MgZnV2O6 (Amm2)

MgZnV2O6 was derived from MgVO3 (Cmc21) by replacing 50% of the Mg by Zn in an ordered pattern.

Method
Structure relaxed by PBEsol in the program VASP. Also run on that structure: the hybrid HSE06 (Quantum ESPRESSO) and LDA+U (Quantum ESPRESSO; U = 3.75 eV on V 3d and 7 eV on Zn 3d with atomic projectors).

Computing times, on virtual CPUs of a shared Intel Xeon server
Method | k-points | One run
PBEsol (VASP) | 5×5×5 | not given
LDA+U (Quantum ESPRESSO) | 5×5×5 | 3.5 min on 4 CPUs
r2SCAN (VASP) | 5×5×5 | not given
TM (VASP) | 5×5×5 | not given
HSE06 (Quantum ESPRESSO) | 3×3×3 | 21 min on 16 CPUs
DD-PBE0 (VASP) | 3×3×3 | not given
One run is the wall time to compute the 10-atom cell from scratch, at fixed geometry with those k-points, plus any analysis of its bands, orbitals and charges, which differs between methods. One run of DD-PBE0 (VASP) leaves out the run for its permittivity.

The HSE06 k-mesh misses a band edge, which was reached by a step of 0.13 eV along the PBEsol bands. Bulk MgZnV2O6 was computed with parallel spins. At its relaxed geometry under PBEsol, the lower of two antiparallel starts ends within 15 meV per magnetic atom, so the true order is left open.

Properties
Property | PBEsol | HSE06 | LDA+U
Band gap (eV) | 0.79 | 3.72 | 2.14
Formation energy (eV/atom) | −2.322 | n/a | n/a
Spin moment per atom (μB) | 0.20 | 0.20 | 0.20
Volume per atom (Å³) | 13.88 | n/a | n/a
Bulk modulus (GPa) | 124 | n/a | n/a

In PBEsol the valence edge is mainly V d; the conduction edge is mainly V d. PBEsol+DMFT in the program w2dynamics has no result, as its self-consistent loop didn't settle.

Stability
At 0 K, PBEsol finds no imaginary vibration at the zone centre, though the machine-learned potential CHGNet 0.3.0 finds it unstable, with imaginary vibration at the zone centre (down to 31i cm⁻¹).

Structure
Orthorhombic, Amm2 (No. 38), with a = 5.204 Å, b = 5.254 Å, c = 10.153 Å
O 2a (0, 0, 0.2661), 2b (1/2, 0, 0.7334), 8f (0.250, 0.236, 0.4991)
Zn 2a (0, 0, 0.0793)
Mg 2b (1/2, 0, 0.9247)
V 2a (0, 0, 0.4294), 2b (1/2, 0, 0.5707)